MgPb3Se2Te2 (Cmm2)

This crystal was derived from MgCd3Se2Te2 (Cmm2; itself made from CdSe by substitution) by replacing Cd by Pb.

Method
The geometry is from r2SCAN (VASP, 450 eV cutoff) under symmetry constraints. Single-point runs followed with the hybrid HSE06 (VASP). Values from PBEsol (GPAW) follow a separate relaxation.

Computing times, on virtual CPUs of a shared Intel Xeon server
Method | k-points | One run
r2SCAN (VASP) | 4×4×4 | not given
PBEsol (GPAW) | 4×4×4 | 2.3 min on 2 CPUs
mBJ (VASP) | 4×4×4 | not given
TASK (VASP) | 4×4×4 | not given
r2SCAN0 (VASP) | 2×2×2 | not given
HSE06 (VASP) | 2×2×2 | not given
HSE06+BSE (VASP) | 5×5×5 | not given
One run is the wall time to compute the 8-atom cell from scratch, at fixed geometry with those k-points, plus any analysis of its bands, orbitals and charges, which differs between methods. The time of a method with +BSE in its name includes its semilocal bands and screening, but not the run whose gap it borrows.

The cell's proportions changed by 85% as it relaxed. Spin-orbit coupling is left out of the properties listed below, though the crystal holds Pb and Te. Optical values are for the mean permittivity over polarisations, from direct transitions, broadened by 0.1 eV or more, and lack excitons, local fields and phonons. They have a k-mesh of their own (6×6×6), which can leave them a few per cent off. For HSE06 they come from the transitions of r2SCAN, all moved by the difference between the direct gaps, which can jump by a few tenths of an eV where that gap changes its k-point or its bands. The onset of absorption is not the band gap. In tests on known crystals, it was typically 23% too low in PBEsol and 8% too low in r2SCAN, but 9% too high with the hybrid HSE06.

Structure
data_MgPb3Se2Te2
_symmetry_space_group_name_H-M 'Cmm2'
_symmetry_Int_Tables_number 35
_cell_length_a 8.906
_cell_length_b 12.115
_cell_length_c 4.687
_cell_angle_alpha 90
_cell_angle_beta 90
_cell_angle_gamma 90
loop_
_atom_site_label
_atom_site_fract_x
_atom_site_fract_y
_atom_site_fract_z
Mg1 0 0.5 0.5578
Se1 0.2405 0 0.8197
Pb1 0.25 0.25 0.8596
Pb2 0 0 0.392
Te1 0 0.2753 0.3458

Properties
Property | r2SCAN | HSE06 | PBEsol
Band gap (eV) | 0.92 | 1.07 | 0.50
Formation energy (eV/atom) | −0.705 | n/a | −0.540
Volume per atom (Å³) | 31.61 | n/a | 30.18
Onset of strong absorption (10 per μm), in eV | 1.81 | 1.94 | 1.44

In r2SCAN the gap is direct; the valence edge is mainly Pb s, Te p and Se p; the conduction edge is mainly Pb p and Te s. r2SCAN0 typically makes a semiconductor's gap 0.7 eV too wide. The hybrid r2SCAN0 in the program VASP disagrees on the band gap, giving 1.74 eV. TASK in the program VASP disagrees on the band gap, giving 1.50 eV.

Stability
At 0 K, the machine-learned potential PET-MAD-S 1.6 finds no imaginary vibration in a supercell of 64 atoms.